Relaxed structures: RuNiCu2

In RuNiCu2, every Cu atom was replaced by Co or Pt. Each began in the structure of RuNiCu2, and the atoms and the lattice relaxed within its symmetry.

RuNiCu2 (P4/mmm), spin-polarized, relaxed in PBEsol (VASP):
{"group": "P4/mmm", "cell": {"a": 3.549, "c": 3.745}, "sites": [["Cu", "2f", 0, 0.5, 0], ["Ni", "1b", 0, 0, 0.5], ["Ru", "1d", 0.5, 0.5, 0.5]]}

RuNiCu2 (P4/mmm), spin-polarized, relaxed in LAK (VASP) (doubtful):
{"group": "P4/mmm", "cell": {"a": 3.625, "c": 3.951}, "sites": [["Cu", "2f", 0, 0.5, 0], ["Ni", "1b", 0, 0, 0.5], ["Ru", "1d", 0.5, 0.5, 0.5]]}

RuNiCo2 (P4/mmm), spin-polarized, relaxed in PBEsol (VASP):
{"group": "P4/mmm", "cell": {"a": 3.556, "c": 3.514}, "sites": [["Co", "2f", 0, 0.5, 0], ["Ni", "1b", 0, 0, 0.5], ["Ru", "1d", 0.5, 0.5, 0.5]]}

RuNiCo2 (P4/mmm), spin-polarized, relaxed in LAK (VASP) (doubtful):
{"group": "P4/mmm", "cell": {"a": 3.637, "c": 3.799}, "sites": [["Co", "2f", 0, 0.5, 0], ["Ni", "1b", 0, 0, 0.5], ["Ru", "1d", 0.5, 0.5, 0.5]]}

RuNiPt2 (P4/mmm), relaxed in PBEsol (VASP):
{"group": "P4/mmm", "cell": {"a": 3.774, "c": 3.797}, "sites": [["Ni", "1b", 0, 0, 0.5], ["Pt", "2f", 0, 0.5, 0], ["Ru", "1d", 0.5, 0.5, 0.5]]}

RuNiPt2 (P4/mmm), relaxed in LAK (VASP):
{"group": "P4/mmm", "cell": {"a": 3.838, "c": 3.888}, "sites": [["Ni", "1b", 0, 0, 0.5], ["Pt", "2f", 0, 0.5, 0], ["Ru", "1d", 0.5, 0.5, 0.5]]}

RuNiPt2 (P4/mmm), held on the lattice of RuNiCu2, spin-polarized, relaxed in PBEsol (VASP):
{"group": "P4/mmm", "cell": {"a": 3.549, "c": 3.745}, "sites": [["Ni", "1b", 0, 0, 0.5], ["Pt", "2f", 0, 0.5, 0], ["Ru", "1d", 0.5, 0.5, 0.5]]}

RuNiPt2 (P4/mmm), held on the lattice of RuNiCu2, spin-polarized, relaxed in LAK (VASP) (doubtful):
{"group": "P4/mmm", "cell": {"a": 3.623, "c": 3.954}, "sites": [["Ni", "1b", 0, 0, 0.5], ["Pt", "2f", 0, 0.5, 0], ["Ru", "1d", 0.5, 0.5, 0.5]]}
